Relaxed structures: KCl

One point defect at a time was put into KCl: Cl vacancy; K vacancy. The perfect cell has 32 atoms. Its lattice was held, and the atoms relaxed.

A neutral Cl vacancy in KCl (Fm-3m), 32-atom cell, spin-polarized, relaxed in r2SCAN (VASP):
{"group": "Im-3m", "cell": {"a": 12.577}, "sites": [["Cl", "6b", 0, 0, 0.5], ["Cl", "24h", 0, 0.2504, 0.2504], ["K", "8c", 0.25, 0.25, 0.25], ["K", "12d", 0, 0.25, 0.5], ["K", "12e", 0, 0, 0.2513]]}

A neutral Cl vacancy in KCl (Fm-3m), 32-atom cell, spin-polarized, relaxed in PBEsol (VASP):
{"group": "Im-3m", "cell": {"a": 12.494}, "sites": [["Cl", "6b", 0, 0, 0.5], ["Cl", "24h", 0, 0.2502, 0.2502], ["K", "8c", 0.25, 0.25, 0.25], ["K", "12d", 0, 0.25, 0.5], ["K", "12e", 0, 0, 0.252]]}

A neutral Cl vacancy in KCl (Fm-3m), 32-atom cell, spin-polarized, relaxed in LDA (CP2K):
{"group": "Im-3m", "cell": {"a": 12.195}, "sites": [["Cl", "6b", 0, 0, 0.5], ["Cl", "24h", 0, 0.2503, 0.2503], ["K", "8c", 0.25, 0.25, 0.25], ["K", "12d", 0, 0.25, 0.5], ["K", "12e", 0, 0, 0.2521]]}

A neutral K vacancy in KCl (Fm-3m), 32-atom cell, spin-polarized, relaxed in r2SCAN (VASP):
{"group": "Im-3m", "cell": {"a": 12.577}, "sites": [["Cl", "8c", 0.25, 0.25, 0.25], ["Cl", "12d", 0, 0.25, 0.5], ["Cl", "12e", 0, 0, 0.2587], ["K", "6b", 0, 0, 0.5], ["K", "24h", 0, 0.2479, 0.2479]]}

A neutral K vacancy in KCl (Fm-3m), 32-atom cell, spin-polarized, relaxed in PBEsol (VASP):
{"group": "Im-3m", "cell": {"a": 12.494}, "sites": [["Cl", "8c", 0.25, 0.25, 0.25], ["Cl", "12d", 0, 0.25, 0.5], ["Cl", "12e", 0, 0, 0.2588], ["K", "6b", 0, 0, 0.5], ["K", "24h", 0, 0.2479, 0.2479]]}

A neutral K vacancy in KCl (Fm-3m), 32-atom cell, spin-polarized, relaxed in LDA (CP2K):
{"group": "Im-3m", "cell": {"a": 12.195}, "sites": [["Cl", "8c", 0.25, 0.25, 0.25], ["Cl", "12d", 0, 0.25, 0.5], ["Cl", "12e", 0, 0, 0.2586], ["K", "6b", 0, 0, 0.5], ["K", "24h", 0, 0.2477, 0.2477]]}
